Relaxed structures: Ga3Al4N7

In Ga3Al4N7, one Ga atom in 6 (site 1 of 3) was replaced by Zn or Ge. All runs used one cell of 28 atoms, in which the atoms and the lattice relaxed.

Ga3Al4N7 (Cm), relaxed in r2SCAN:
{"group": "Cm", "cell": {"a": 13.625, "b": 3.13, "c": 7.663, "beta": 111.94}, "sites": [["Al", "2a", 0.1435, 0, 0.429], ["Al", "2a", 0.2855, 0, 0.8546], ["Al", "2a", 0.3555, 0.5, 0.5709], ["Al", "2a", 0.4294, 0, 0.2885], ["Ga", "2a", 0.0709, 0.5, 0.7117], ["Ga", "2a", 0.2166, 0.5, 0.1434], ["Ga", "2a", 0.4985, 0.5, 0.002], ["N", "2a", 0.0724, 0.5, 0.4574], ["N", "2a", 0.1435, 0, 0.183], ["N", "2a", 0.217, 0.5, 0.8893], ["N", "2a", 0.2853, 0, 0.6063], ["N", "2a", 0.3619, 0.5, 0.3285], ["N", "2a", 0.4238, 0, 0.0386], ["N", "2a", 0.4961, 0.5, 0.7469]]}

Ga3Al4N7 (Cm), relaxed in PBEsol:
{"group": "Cm", "cell": {"a": 13.635, "b": 3.134, "c": 7.67, "beta": 111.93}, "sites": [["Al", "2a", 0.1435, 0, 0.429], ["Al", "2a", 0.2855, 0, 0.8547], ["Al", "2a", 0.3555, 0.5, 0.5709], ["Al", "2a", 0.4294, 0, 0.2884], ["Ga", "2a", 0.0709, 0.5, 0.7118], ["Ga", "2a", 0.2165, 0.5, 0.1434], ["Ga", "2a", 0.4986, 0.5, 0.0019], ["N", "2a", 0.0724, 0.5, 0.4577], ["N", "2a", 0.1434, 0, 0.1827], ["N", "2a", 0.2169, 0.5, 0.8895], ["N", "2a", 0.2853, 0, 0.6063], ["N", "2a", 0.3617, 0.5, 0.3282], ["N", "2a", 0.424, 0, 0.0384], ["N", "2a", 0.4963, 0.5, 0.7471]]}

Ga3Al4N7 (Cm), relaxed in r2SCAN+rVV10:
{"group": "Cm", "cell": {"a": 13.604, "b": 3.125, "c": 7.651, "beta": 111.94}, "sites": [["Al", "2a", 0.1435, 0, 0.429], ["Al", "2a", 0.2855, 0, 0.8546], ["Al", "2a", 0.3555, 0.5, 0.5709], ["Al", "2a", 0.4294, 0, 0.2885], ["Ga", "2a", 0.0709, 0.5, 0.7117], ["Ga", "2a", 0.2166, 0.5, 0.1433], ["Ga", "2a", 0.4986, 0.5, 0.002], ["N", "2a", 0.0724, 0.5, 0.4575], ["N", "2a", 0.1435, 0, 0.1829], ["N", "2a", 0.217, 0.5, 0.8893], ["N", "2a", 0.2853, 0, 0.6063], ["N", "2a", 0.3619, 0.5, 0.3285], ["N", "2a", 0.4238, 0, 0.0385], ["N", "2a", 0.4961, 0.5, 0.747]]}

Ga3Al4N7 (Cm), relaxed in HSE06:
{"group": "Cm", "cell": {"a": 13.616, "b": 3.128, "c": 7.658, "beta": 111.94}, "sites": [["Al", "2a", 0.1435, 0, 0.4287], ["Al", "2a", 0.2855, 0, 0.8546], ["Al", "2a", 0.3556, 0.5, 0.5711], ["Al", "2a", 0.4295, 0, 0.2886], ["Ga", "2a", 0.0708, 0.5, 0.7115], ["Ga", "2a", 0.2167, 0.5, 0.1436], ["Ga", "2a", 0.4984, 0.5, 0.0021], ["N", "2a", 0.0725, 0.5, 0.4574], ["N", "2a", 0.1435, 0, 0.1828], ["N", "2a", 0.2169, 0.5, 0.8893], ["N", "2a", 0.2853, 0, 0.6062], ["N", "2a", 0.3619, 0.5, 0.3286], ["N", "2a", 0.4238, 0, 0.0386], ["N", "2a", 0.4962, 0.5, 0.7471]]}

Zn substituting for Ga (site 1 of 3) in Ga3Al4N7 (Cm), 1 in 6, relaxed in r2SCAN:
28
Lattice="0.0025 -6.2395 0.0098 6.8519 -1.5627 0.0023 -2.8861 3.1097 7.1113" pbc="T T T"
Ga 6.841 -4.682 0.019
Zn 6.84 -1.562 0.018
N 5.66 -6.2 0.288
N 5.661 -3.166 0.288
Ga 2.561 -4.69 1.025
Ga 2.564 -1.559 1.028
N 1.442 -3.124 1.305
N 1.481 -0.006 1.331
Al 5.055 -6.246 2.07
Al 5.056 -3.13 2.066
N 4.018 -1.571 2.348
N 4.007 -4.685 2.354
Al 0.737 -0.007 3.048
Al 0.733 -3.125 3.056
N -0.319 -4.687 3.259
N -0.32 -1.564 3.253
Al 3.22 -4.688 4.077
Al 3.222 -1.566 4.067
N 2.156 -3.124 4.319
N 2.157 -0.009 4.323
Ga -1.085 -1.569 5.059
Ga -1.08 1.56 5.063
N 4.662 -4.687 5.269
N 4.643 -1.566 5.315
Al 1.441 -3.124 6.082
Al 1.442 -0.01 6.081
N 0.389 -1.566 6.322
N 0.403 1.551 6.326

Zn substituting for Ga (site 1 of 3) in Ga3Al4N7 (Cm), 1 in 6, relaxed in PBEsol:
28
Lattice="0.0022 -6.2452 0.0093 6.857 -1.5637 0.002 -2.8883 3.113 7.1159" pbc="T T T"
Ga 6.846 -4.686 0.018
Zn 6.843 -1.564 0.018
N 5.671 -6.208 0.286
N 5.672 -3.165 0.285
Ga 2.562 -4.694 1.026
Ga 2.564 -1.559 1.028
N 1.444 -3.126 1.303
N 1.477 -0.005 1.325
Al 5.059 -6.251 2.069
Al 5.06 -3.132 2.064
N 4.019 -1.572 2.346
N 4.008 -4.689 2.352
Al 0.737 -0.006 3.049
Al 0.733 -3.128 3.059
N -0.321 -4.691 3.264
N -0.322 -1.565 3.257
Al 3.222 -4.692 4.08
Al 3.225 -1.567 4.069
N 2.158 -3.127 4.321
N 2.158 -0.009 4.324
Ga -1.086 -1.571 5.063
Ga -1.081 1.562 5.067
N 4.666 -4.691 5.279
N 4.649 -1.567 5.319
Al 1.443 -3.127 6.087
Al 1.444 -0.01 6.085
N 0.387 -1.568 6.327
N 0.4 1.553 6.332

Zn substituting for Ga (site 1 of 3) in Ga3Al4N7 (Cm), 1 in 6, relaxed in r2SCAN+rVV10:
28
Lattice="0.0026 -6.2291 0.01 6.8413 -1.5601 0.0024 -2.8817 3.1043 7.0998" pbc="T T T"
Ga 6.831 -4.675 0.019
Zn 6.83 -1.56 0.018
N 5.652 -6.19 0.288
N 5.654 -3.16 0.287
Ga 2.557 -4.682 1.023
Ga 2.56 -1.556 1.026
N 1.44 -3.119 1.302
N 1.477 -0.006 1.328
Al 5.047 -6.236 2.067
Al 5.048 -3.125 2.062
N 4.001 -4.678 2.35
N 4.011 -1.569 2.344
Al 0.736 -0.007 3.043
Al 0.731 -3.12 3.052
N -0.32 -1.561 3.248
N -0.319 -4.679 3.255
Al 3.215 -4.68 4.071
Al 3.217 -1.563 4.061
N 2.152 -3.119 4.312
N 2.153 -0.009 4.316
Ga -1.083 -1.567 5.051
Ga -1.078 1.558 5.055
N 4.655 -4.679 5.263
N 4.636 -1.564 5.307
Al 1.439 -3.12 6.073
Al 1.44 -0.01 6.071
N 0.389 -1.564 6.312
N 0.402 1.548 6.316

Zn substituting for Ga (site 1 of 3) in Ga3Al4N7 (Cm), 1 in 6, relaxed in HSE06:
28
Lattice="0.0013 -6.2218 0.0015 6.8541 -1.5569 0.0003 -2.8865 3.1099 7.1287" pbc="T T T"
Ga 0.008 -3.11 0.007
Zn 0.011 0.001 0.012
N 5.649 -6.171 0.285
N 5.65 -3.166 0.286
Ga 2.567 -4.675 1.024
Ga 2.569 -1.549 1.029
N 1.443 -3.112 1.302
N 1.481 -0.003 1.343
Al 5.054 -6.219 2.076
Al 5.057 -3.117 2.076
N 4.004 -4.665 2.351
N 4.018 -1.561 2.353
Al 0.734 -3.112 3.054
Al 0.743 -0.001 3.052
N -0.321 -4.669 3.259
N -0.321 -1.555 3.256
Al 3.225 -4.67 4.078
Al 3.223 -1.555 4.074
N 2.155 -3.11 4.322
N 2.156 -0.004 4.334
Ga -1.085 -1.564 5.061
Ga -1.079 1.563 5.067
N 4.656 -4.67 5.273
N 4.643 -1.556 5.323
Al 1.435 -3.107 6.081
Al 1.435 -0.005 6.083
N 0.383 -1.556 6.331
N 0.401 1.554 6.341

Ge substituting for Ga (site 1 of 3) in Ga3Al4N7 (Cm), 1 in 6, relaxed in r2SCAN:
28
Lattice="-0.0009 -6.2626 -0.0065 6.8328 -1.5647 -0.0027 -2.8778 3.1383 7.1075" pbc="T T T"
Ga -0.001 -3.132 0.006
Ge 6.8 -1.564 0.015
N 5.71 -6.298 0.259
N 5.709 -3.093 0.261
Ga 2.556 -4.683 1.014
Ga 2.555 -1.575 1.011
N 1.434 -3.129 1.3
N 1.388 0.003 1.264
Al 5.033 -6.265 2.057
Al 5.033 -3.122 2.062
N 4.008 -4.695 2.327
N 3.994 -1.56 2.328
Al 0.722 -3.129 3.048
Al 0.709 0.004 3.057
N -0.334 -4.691 3.247
N -0.333 -1.566 3.252
Al 3.199 -4.691 4.044
Al 3.21 -1.563 4.052
N 2.155 -3.128 4.299
N 2.153 0.005 4.29
Ga -1.065 -1.55 5.062
Ga -1.071 1.558 5.059
N 4.629 -1.561 5.302
N 4.604 -4.691 5.355
Al 1.439 0.01 6.049
Al 1.437 -3.129 6.051
N 0.425 -1.559 6.326
N 0.41 1.572 6.318

Ge substituting for Ga (site 1 of 3) in Ga3Al4N7 (Cm), 1 in 6, relaxed in PBEsol:
28
Lattice="-0.001 -6.2704 -0.0069 6.8318 -1.5665 -0.0011 -2.8755 3.1426 7.1141" pbc="T T T"
Ga 0 -3.135 0.005
Ge 6.802 -1.566 0.014
N 5.713 -6.306 0.259
N 5.713 -3.097 0.261
Ga 2.553 -4.688 1.016
Ga 2.553 -1.577 1.013
N 1.433 -3.133 1.3
N 1.39 0.003 1.266
Al 5.033 -6.273 2.059
Al 5.032 -3.126 2.064
N 4.005 -4.702 2.325
N 3.99 -1.561 2.328
Al 0.722 -3.132 3.052
Al 0.709 0.004 3.062
N -0.335 -4.696 3.253
N -0.335 -1.568 3.259
Al 3.201 -4.696 4.047
Al 3.211 -1.565 4.057
N 2.156 -3.131 4.305
N 2.155 0.005 4.296
Ga -1.063 -1.551 5.067
Ga -1.069 1.56 5.064
N 4.632 -1.563 5.31
N 4.61 -4.696 5.359
Al 1.438 -3.133 6.057
Al 1.439 0.012 6.056
N 0.424 -1.561 6.335
N 0.408 1.575 6.327

Ge substituting for Ga (site 1 of 3) in Ga3Al4N7 (Cm), 1 in 6, relaxed in r2SCAN+rVV10:
28
Lattice="-0.0009 -6.253 -0.0067 6.8184 -1.5622 -0.0018 -2.8707 3.1337 7.0963" pbc="T T T"
Ga 0 -3.127 0.006
Ge 6.788 -1.562 0.015
N 5.699 -6.289 0.259
N 5.698 -3.088 0.261
Ga 2.55 -4.676 1.013
Ga 2.549 -1.572 1.01
N 1.43 -3.124 1.298
N 1.385 0.003 1.263
Al 5.023 -6.256 2.054
Al 5.023 -3.117 2.059
N 4 -4.688 2.323
N 3.985 -1.557 2.324
Al 0.721 -3.124 3.044
Al 0.708 0.004 3.053
N -0.334 -4.683 3.242
N -0.333 -1.564 3.248
Al 3.194 -4.683 4.038
Al 3.204 -1.561 4.046
N 2.151 -3.123 4.294
N 2.15 0.005 4.285
Ga -1.062 -1.547 5.054
Ga -1.068 1.556 5.051
N 4.596 -4.684 5.347
N 4.62 -1.559 5.295
Al 1.434 -3.124 6.042
Al 1.436 0.011 6.041
N 0.425 -1.556 6.317
N 0.409 1.57 6.309

Ge substituting for Ga (site 1 of 3) in Ga3Al4N7 (Cm), 1 in 6, relaxed in HSE06:
28
Lattice="-0.0006 -6.2669 -0.0014 6.8153 -1.566 0.0017 -2.8672 3.1347 7.1098" pbc="T T T"
Ga -0.003 -3.134 0.009
Ge 6.782 -1.566 0.019
N 5.699 -6.307 0.267
N 5.698 -3.092 0.266
Ga 2.549 -4.689 1.021
Ga 2.548 -1.577 1.016
N 1.431 -3.134 1.304
N 1.383 0.001 1.263
Al 5.023 -6.272 2.067
Al 5.022 -3.126 2.069
N 3.999 -4.702 2.335
N 3.984 -1.562 2.334
Al 0.723 -3.133 3.052
Al 0.709 0.001 3.058
N -0.331 -4.696 3.254
N -0.33 -1.569 3.256
Al 3.195 -4.697 4.053
Al 3.205 -1.568 4.059
N 2.152 -3.134 4.307
N 2.15 0.002 4.296
Ga -1.062 -1.554 5.064
Ga -1.067 1.557 5.06
N 4.62 -1.566 5.311
N 4.595 -4.698 5.369
Al 1.435 -3.137 6.059
Al 1.437 0.006 6.056
N 0.425 -1.565 6.333
N 0.409 1.568 6.323
